Relaxed structures: BaSrAl4Ge4

Shear strain was applied to BaSrAl4Ge4 between [100] and [001]. The strain is the decrease of the right angle between them, in hundredths of a radian. Indices refer to the conventional cell of the ordered crystal (Cmmm). On the tetragonal axes of the simpler crystal in which Sr and Ba aren't told apart, [001] is of the type <110> and [100] is of the type <110>. Only the atoms relaxed in the strained cells.

BaSrAl4Ge4 (Cmmm), +1.5% shear strain between [100] and [001], relaxed in PBEsol (GPAW):
{"group": "C2/m", "cell": {"a": 6.0, "b": 12.294, "c": 5.98, "beta": 90.86}, "sites": [["Al", "8j", 0.2498, 0.249, 0.2514], ["Ba", "2d", 0, 0.5, 0.5], ["Ge", "4g", 0, 0.3723, 0], ["Ge", "4h", 0, 0.1262, 0.5], ["Sr", "2a", 0, 0, 0]]}

BaSrAl4Ge4 (Cmmm), +1.5% shear strain between [100] and [001], relaxed in r2SCAN (VASP) (doubtful: it relaxed to a cell whose proportions differ from the given one's by over 8%):
{"group": "C2/m", "cell": {"a": 5.818, "b": 13.651, "c": 5.815, "beta": 90.86}, "sites": [["Al", "8j", 0.2499, 0.2491, 0.2518], ["Ba", "2d", 0, 0.5, 0.5], ["Ge", "4g", 0, 0.3632, 0], ["Ge", "4h", 0, 0.1353, 0.5], ["Sr", "2a", 0, 0, 0]]}

BaSrAl4Ge4 (Cmmm), +3% shear strain between [100] and [001], relaxed in PBEsol (GPAW):
{"group": "C2/m", "cell": {"a": 6.0, "b": 12.294, "c": 5.981, "beta": 91.72}, "sites": [["Al", "8j", 0.2497, 0.248, 0.2515], ["Ba", "2d", 0, 0.5, 0.5], ["Ge", "4g", 0, 0.3723, 0], ["Ge", "4h", 0, 0.1261, 0.5], ["Sr", "2a", 0, 0, 0]]}

BaSrAl4Ge4 (Cmmm), +3% shear strain between [100] and [001], relaxed in r2SCAN (VASP) (doubtful: it relaxed to a cell whose proportions differ from the given one's by over 8%):
{"group": "C2/m", "cell": {"a": 5.818, "b": 13.651, "c": 5.815, "beta": 91.72}, "sites": [["Al", "8j", 0.2498, 0.2483, 0.2518], ["Ba", "2d", 0, 0.5, 0.5], ["Ge", "4g", 0, 0.3631, 0], ["Ge", "4h", 0, 0.1354, 0.5], ["Sr", "2a", 0, 0, 0]]}

BaSrAl4Ge4 (Cmmm), +4.5% shear strain between [100] and [001], relaxed in PBEsol (GPAW):
{"group": "C2/m", "cell": {"a": 6.001, "b": 12.294, "c": 5.982, "beta": 92.58}, "sites": [["Al", "8j", 0.2496, 0.2471, 0.2514], ["Ba", "2d", 0, 0.5, 0.5], ["Ge", "4g", 0, 0.3726, 0], ["Ge", "4h", 0, 0.1259, 0.5], ["Sr", "2a", 0, 0, 0]]}

BaSrAl4Ge4 (Cmmm), +4.5% shear strain between [100] and [001], relaxed in r2SCAN (VASP) (doubtful: it relaxed to a cell whose proportions differ from the given one's by over 8%):
{"group": "C2/m", "cell": {"a": 5.819, "b": 13.651, "c": 5.816, "beta": 92.58}, "sites": [["Al", "8j", 0.2497, 0.2473, 0.2518], ["Ba", "2d", 0, 0.5, 0.5], ["Ge", "4g", 0, 0.363, 0], ["Ge", "4h", 0, 0.1355, 0.5], ["Sr", "2a", 0, 0, 0]]}
